Relaxed structures from a DFT study of Fe on Si's site in SiC (F-43m)

They can include metastable forms, forms that only their symmetry keeps from distorting, and reference structures, such as a clean host or a free molecule. Many lattices were held, and may come from another functional.

A supercell with the defect (32 C, 1 Fe and 31 Si atoms, charge +1, net moment 1 μB), relaxed in r2SCAN:
64
Lattice="0 8.7081 0 -8.7081 0 0 0 0 8.7081" pbc="T T T"
Si -4.354 0 0
Fe 0 0 0
Si -2.187 2.187 0.025
Si -4.354 4.354 0
Si 0 4.354 0
Si -6.521 6.521 0.025
C -7.624 1.102 1.084
C -3.27 1.089 1.091
C -5.443 3.264 1.09
C -1.091 3.273 1.092
C -7.616 5.435 1.092
C -3.264 5.445 1.09
C -5.438 7.619 1.091
C -1.084 7.607 1.084
Si -2.18 0.023 2.18
Si -4.357 2.179 2.179
Si -0.024 2.187 2.187
Si -6.528 4.35 2.18
Si -2.18 4.358 2.18
Si -8.684 6.521 2.187
Si -4.351 6.53 2.179
Si -6.528 8.685 2.18
C -5.447 1.09 3.261
C -1.09 1.089 3.27
C -7.618 3.264 3.265
C -3.266 3.265 3.267
C -5.442 5.443 3.267
C -1.089 5.445 3.265
C -7.618 7.619 3.27
C -3.26 7.619 3.261
Si -4.354 0 4.354
Si 0 0 4.354
Si -6.529 2.179 4.352
Si -2.178 2.179 4.357
Si -4.354 4.354 4.354
Si 0 4.354 4.354
Si -6.529 6.53 4.357
Si -2.178 6.53 4.352
C -7.618 1.089 5.438
C -3.26 1.09 5.448
C -5.442 3.265 5.442
C -1.089 3.264 5.444
C -7.618 5.445 5.444
C -3.266 5.443 5.442
C -5.447 7.619 5.448
C -1.09 7.619 5.438
Si -6.528 0.023 6.528
Si -8.683 2.187 6.521
Si -4.351 2.179 6.53
Si -6.528 4.358 6.528
Si -2.18 4.35 6.528
Si -4.357 6.53 6.53
Si -0.024 6.521 6.522
Si -2.18 8.685 6.528
C -5.438 1.089 7.618
C -1.084 1.102 7.624
C -7.616 3.273 7.617
C -3.264 3.264 7.619
C -5.443 5.445 7.619
C -1.091 5.435 7.617
C -7.624 7.607 7.624
C -3.27 7.619 7.618
Si -6.521 2.187 8.684
Si -2.187 6.521 8.684

A supercell with the defect (108 C, 1 Fe and 107 Si atoms, charge +1, net moment 1 μB), relaxed in r2SCAN:
216
Lattice="0 13.0622 0 -13.0622 0 0 0 0 13.0622" pbc="T T T"
Si -8.703 0 0
Si -4.359 0 0
Si -6.531 2.178 0
Si -2.188 2.189 0.025
Si -4.356 4.357 0.004
Si 0 4.361 0
Si -10.884 6.531 0
Si -6.531 6.531 0.001
Si -2.178 6.531 0
Si -8.706 8.705 0.004
Si 0 8.702 0
Si -10.874 10.873 0.025
Si -6.531 10.884 0
C -11.978 1.102 1.085
C -7.62 1.088 1.088
C -3.271 1.09 1.091
C -9.799 3.265 1.088
C -5.444 3.266 1.089
C -1.092 3.274 1.092
C -11.974 5.443 1.088
C -7.62 5.442 1.089
C -3.267 5.445 1.09
C -9.795 7.617 1.09
C -5.442 7.621 1.089
C -1.088 7.619 1.088
C -11.97 9.788 1.093
C -7.619 9.796 1.089
C -3.263 9.798 1.088
C -9.792 11.972 1.091
C -5.442 11.974 1.088
C -1.082 11.961 1.082
Si -6.531 0 2.178
Si -2.18 0.023 2.18
Si -8.707 2.177 2.174
Si -4.361 2.181 2.182
Si -0.025 2.189 2.188
Si -10.886 4.357 2.176
Si -6.532 4.355 2.178
Si -2.183 4.363 2.183
Si -8.706 6.53 2.178
Si -4.356 6.533 2.178
Si 0 6.531 2.178
Si -10.879 8.699 2.183
Si -6.53 8.708 2.178
Si -2.176 8.706 2.176
Si -13.038 10.874 2.187
Si -8.701 10.881 2.182
Si -4.354 10.886 2.174
Si -10.882 13.039 2.181
C -9.804 1.09 3.259
C -5.444 1.088 3.266
C -1.091 1.09 3.271
C -11.974 3.265 3.264
C -7.622 3.264 3.265
C -3.267 3.266 3.267
C -9.797 5.441 3.265
C -5.443 5.443 3.266
C -1.09 5.445 3.267
C -11.973 7.617 3.267
C -7.619 7.619 3.266
C -3.265 7.622 3.265
C -9.796 9.796 3.267
C -5.441 9.798 3.264
C -1.088 9.798 3.263
C -11.972 11.972 3.271
C -7.619 11.974 3.266
C -3.258 11.973 3.258
Si -4.354 0.003 4.354
Si 0 0 4.359
Si -10.887 2.177 4.355
Si -6.532 2.178 4.355
Si -2.182 2.181 4.361
Si -8.708 4.354 4.354
Si -4.356 4.356 4.356
Si -0.004 4.357 4.356
Si -10.884 6.53 4.355
Si -6.531 6.531 4.355
Si -2.178 6.533 4.356
Si -13.059 8.706 4.356
Si -8.706 8.707 4.356
Si -4.354 8.709 4.354
Si -10.88 10.881 4.361
Si -6.53 10.885 4.355
Si -2.174 10.886 4.354
Si -8.708 13.058 4.354
C -11.974 1.088 5.442
C -7.622 1.089 5.441
C -3.266 1.088 5.444
C -9.798 3.264 5.441
C -5.443 3.265 5.443
C -1.089 3.266 5.444
C -11.973 5.442 5.443
C -7.62 5.442 5.442
C -3.266 5.443 5.443
C -9.796 7.619 5.443
C -5.442 7.62 5.442
C -1.089 7.621 5.442
C -11.974 9.796 5.444
C -7.619 9.797 5.443
C -3.264 9.798 5.441
C -9.796 11.974 5.444
C -5.44 11.974 5.44
C -1.088 11.974 5.442
Si -10.884 0 6.531
Si -6.531 -0.001 6.531
Si -2.178 0 6.531
Si -8.707 2.178 6.53
Si -4.355 2.178 6.532
Si 0 2.178 6.531
Si -10.884 4.355 6.53
Si -6.531 4.354 6.531
Si -2.178 4.355 6.532
Si -8.707 6.531 6.531
Si -4.355 6.531 6.531
Si -0.001 6.531 6.531
Si -10.884 8.708 6.532
Si -6.531 8.708 6.531
Si -2.178 8.708 6.53
Si -8.707 10.885 6.532
Si -4.355 10.885 6.53
Si 0 10.884 6.531
C -9.796 1.088 7.619
C -5.441 1.089 7.622
C -1.088 1.088 7.62
C -11.973 3.266 7.619
C -7.619 3.265 7.619
C -3.265 3.264 7.622
C -9.796 5.443 7.619
C -5.442 5.442 7.62
C -1.089 5.442 7.62
C -11.973 7.62 7.62
C -7.62 7.62 7.62
C -3.266 7.619 7.619
C -9.798 9.798 7.622
C -5.443 9.797 7.619
C -1.089 9.796 7.619
C -11.974 11.974 7.62
C -7.622 11.974 7.622
C -3.266 11.974 7.619
Si -8.708 0.003 8.708
Si 0 0 8.703
Si -10.88 2.181 8.701
Si -6.53 2.178 8.707
Si -2.174 2.177 8.707
Si -13.059 4.357 8.706
Si -8.706 4.356 8.706
Si -4.354 4.354 8.708
Si -10.884 6.532 8.706
Si -6.531 6.531 8.707
Si -2.178 6.53 8.706
Si -8.708 8.709 8.708
Si -4.356 8.707 8.706
Si -0.004 8.705 8.706
Si -10.887 10.886 8.707
Si -6.532 10.885 8.707
Si -2.182 10.881 8.701
Si -4.354 13.058 8.708
C -11.972 1.09 9.792
C -7.619 1.088 9.796
C -3.259 1.09 9.804
C -9.796 3.266 9.796
C -5.441 3.264 9.798
C -1.088 3.265 9.799
C -11.973 5.445 9.795
C -7.619 5.443 9.796
C -3.265 5.441 9.797
C -9.797 7.621 9.797
C -5.443 7.619 9.796
C -1.09 7.617 9.795
C -11.974 9.797 9.799
C -7.622 9.798 9.798
C -3.267 9.796 9.796
C -9.804 11.973 9.804
C -5.444 11.974 9.796
C -1.091 11.972 9.792
Si -10.882 0.022 10.882
Si -6.531 0 10.884
Si -13.038 2.189 10.874
Si -8.701 2.181 10.88
Si -4.355 2.177 10.887
Si -10.879 4.363 10.879
Si -6.53 4.355 10.884
Si -2.176 4.357 10.886
Si -8.706 6.532 10.884
Si -4.356 6.53 10.884
Si 0 6.531 10.884
Si -10.886 8.705 10.886
Si -6.532 8.708 10.884
Si -2.183 8.699 10.879
Si -8.707 10.886 10.887
Si -4.361 10.881 10.88
Si -0.025 10.873 10.874
Si -2.181 13.039 10.882
C -9.792 1.09 11.972
C -5.442 1.088 11.974
C -1.085 1.102 11.978
C -11.97 3.274 11.97
C -7.619 3.266 11.973
C -3.264 3.265 11.974
C -9.795 5.445 11.973
C -5.443 5.442 11.973
C -1.088 5.443 11.974
C -11.974 7.619 11.974
C -7.62 7.62 11.973
C -3.267 7.617 11.973
C -9.799 9.797 11.974
C -5.444 9.796 11.974
C -1.093 9.788 11.97
C -11.979 11.958 11.979
C -7.62 11.974 11.974
C -3.271 11.972 11.972
Si -10.874 2.189 13.038
Si -2.187 10.874 13.038
Fe -13.06 0.002 13.06
Si -8.706 4.357 13.059
Si -4.356 8.706 13.059

A supercell with the defect (32 C, 1 Fe and 31 Si atoms, charge +1, net moment 1 μB), relaxed in HSE06 with r2SCAN's correction to the forces for the k-mesh:
64
Lattice="0 8.6873 0 -8.6873 0 0 0 0 8.6873" pbc="T T T"
Si -4.343 0.001 -0.001
Si -2.182 2.185 0.024
Si 0.001 4.345 -0.001
Si -6.503 6.504 0.024
C -7.601 1.104 1.089
C -3.263 1.086 1.089
C -5.431 3.255 1.088
C -1.091 3.265 1.091
C -7.599 5.421 1.091
C -3.258 5.43 1.088
C -5.426 7.599 1.089
C -1.091 7.581 1.091
Si -2.175 0.023 2.175
Si -4.346 2.175 2.173
Si -0.024 2.185 2.182
Si -6.511 4.341 2.174
Si -2.174 4.348 2.174
Si -8.662 6.504 2.182
Si -4.34 6.515 2.173
Si -6.51 8.665 2.175
C -5.435 1.086 3.254
C -1.089 1.086 3.263
C -7.601 3.255 3.258
C -3.26 3.256 3.26
C -5.43 5.429 3.259
C -1.088 5.43 3.258
C -7.601 7.599 3.263
C -3.255 7.6 3.255
Si -4.342 0.001 4.342
Si 0.001 0.001 4.343
Si -6.513 2.175 4.34
Si -2.173 2.174 4.346
Si -8.686 4.345 4.343
Si -4.343 4.345 4.343
Si -6.512 6.515 4.345
Si -2.173 6.515 4.34
C -7.601 1.086 5.426
C -3.254 1.086 5.435
C -5.43 3.257 5.43
C -1.088 3.255 5.431
C -7.601 5.431 5.431
C -3.259 5.429 5.43
C -5.435 7.6 5.435
C -1.089 7.599 5.426
Si -6.509 0.024 6.509
Si -8.662 2.185 6.503
Si -4.34 2.174 6.513
Si -6.511 4.349 6.511
Si -2.174 4.341 6.511
Si -4.345 6.515 6.512
Si -0.024 6.504 6.503
Si -2.175 8.665 6.51
C -5.426 1.086 7.601
C -1.089 1.104 7.601
C -7.599 3.265 7.599
C -3.258 3.255 7.601
C -5.431 5.431 7.601
C -1.091 5.421 7.599
C -7.599 7.583 7.599
C -3.263 7.599 7.601
Fe -8.685 0 8.685
Si -6.503 2.185 8.662
Si -4.343 4.345 8.686
Si -2.182 6.504 8.662

A supercell with the defect (32 C, 1 Fe and 31 Si atoms, charge +1, net moment 1 μB), relaxed in PBEsol with r2SCAN's correction to the forces for the k-mesh:
64
Lattice="0 8.7165 0 -8.7165 0 0 0 0 8.7165" pbc="T T T"
Si -2.183 2.186 0.023
Si -6.531 6.534 0.022
Fe -0.001 8.712 0.001
C -7.641 1.08 1.081
C -3.276 1.091 1.092
C -5.453 3.263 1.092
C -1.092 3.274 1.092
C -7.626 5.441 1.091
C -3.266 5.45 1.091
C -5.443 7.625 1.092
C -1.082 7.637 1.082
Si -2.184 0.027 2.184
Si -4.361 2.182 2.18
Si -0.023 2.186 2.183
Si -6.535 4.356 2.18
Si -2.18 4.361 2.18
Si -8.691 6.532 2.185
Si -4.354 6.537 2.18
Si -6.531 8.694 2.183
C -5.452 1.089 3.266
C -1.092 1.091 3.276
C -7.627 3.264 3.266
C -3.27 3.268 3.27
C -5.449 5.447 3.269
C -1.091 5.45 3.266
C -7.626 7.625 3.275
C -3.266 7.625 3.266
Si -8.715 0.002 4.357
Si -4.357 0.001 4.357
Si -6.535 2.182 4.354
Si -2.18 2.182 4.361
Si -8.714 4.358 4.358
Si -4.357 4.359 4.357
Si -6.534 6.536 4.36
Si -2.18 6.537 4.354
C -7.626 1.09 5.443
C -5.448 3.268 5.448
C -3.269 5.447 5.448
C -1.092 7.625 5.443
C -3.266 1.089 5.452
C -1.092 3.263 5.453
C -7.627 5.45 5.452
C -5.451 7.625 5.451
Si -6.53 0.025 6.53
Si -8.692 2.185 6.533
Si -4.354 2.182 6.535
Si -6.534 4.363 6.534
Si -2.18 4.356 6.535
Si -4.36 6.536 6.534
Si -0.022 6.534 6.531
Si -2.183 8.694 6.531
C -5.443 1.09 7.626
C -1.081 1.08 7.641
C -7.626 3.274 7.626
C -3.266 3.264 7.627
C -1.091 5.441 7.626
C -5.452 5.45 7.627
C -7.634 7.639 7.634
C -3.275 7.625 7.626
Si -4.357 0.002 8.715
Si -6.533 2.184 8.692
Si -8.716 4.359 8.716
Si -4.358 4.358 8.714
Si -2.185 6.532 8.691
